Ba2Eu2Al5 (P63/mmc)

The starting structure is that of Ba4Al5 (P63/mmc), with the Ba on one of its sites replaced by Eu.

Method
VASP relaxed the atoms and the lattice in PBE+U, with PBE PAW potentials (Al, Ba_sv_GW, Eu), a 520 eV cutoff, Gaussian smearing of 0.1 eV, U = 6 eV on Eu f and 5×5×2 k-points along the computed cell's own vectors. The spins are collinear and spin–orbit coupling is left out, so no moment has an orbital part. An atom's moment is the part within a sphere round it, so the atoms' moments needn't add up to the cell's. In a test, a search of spin orders like the one below ended with antiparallel spins for three in four known antiferromagnets, and with parallel ones for seven in eight ferromagnets.

Computing times, on virtual CPUs of a shared server
Method | k-points | Work | Runs | Total CPU time
PBE+U (VASP) | 5×5×2 | 1 cell of 18 atoms, relaxed | 8 | 9.3 h
A total includes any relaxation, mostly from another method's geometry, and further runs for band edges, spin states, other properties or references, whose cells and meshes can differ.

The PBE+U formation energy is against the pure elements, each relaxed by the same method, and has no fitted corrections. In a test on known compounds, such values lay typically 0.05 eV per atom from measured enthalpies, and over 0.18 in one case of ten. It doesn't show whether the crystal is stable against other compounds.

Structure
The crystal is hexagonal (P63/mmc). Its 18-atom cell in POSCAR format:
Ba2Eu2Al5
1.0
6.0105 0 0
-3.0052 5.2052 0
0 0 16.945
Al Ba Eu
10 4 4
Direct
0.4925 0.985 0.25
0.5075 0.4925 0.75
0.985 0.4925 0.75
0.015 0.5075 0.25
0.4925 0.5075 0.25
0.5075 0.015 0.75
0.3333 0.6667 0.8722
0.6667 0.3333 0.3722
0.3333 0.6667 0.6278
0.6667 0.3333 0.1278
0 0 0.8633
0 0 0.3633
0 0 0.1367
0 0 0.6367
0.3333 0.6667 0.429
0.6667 0.3333 0.929
0.6667 0.3333 0.571
0.3333 0.6667 0.071

Spin moments in μB, in the same order of atoms:
PBE+U: 0.00 0.00 0.00 0.00 0.00 0.00 −0.02 −0.02 −0.02 −0.02 0.03 0.03 0.03 0.03 6.80 6.80 6.80 6.80

Results
Net spin moment of the 18-atom cell: PBE+U gives 30.26 μB
Formation energy: PBE+U gives −0.246 eV/atom
Volume: PBE+U gives 29.45 Å³ per atom

In PBE+U the state given has parallel spins, and no gap or one of under 0.1 eV. Its spins started with sizes of 7 μB on Eu. The crystal was first relaxed from a start with parallel spins, and two other patterns of signs were then tried at that geometry. The first state is the one given. The nearest other had antiparallel spins that cancel, and lay 6 meV per atom of Eu above it. So small a difference leaves the true order open. The relaxation kept the symmetry of the atoms and their starting spins. Any distortions of under 0.02 Å were then averaged out.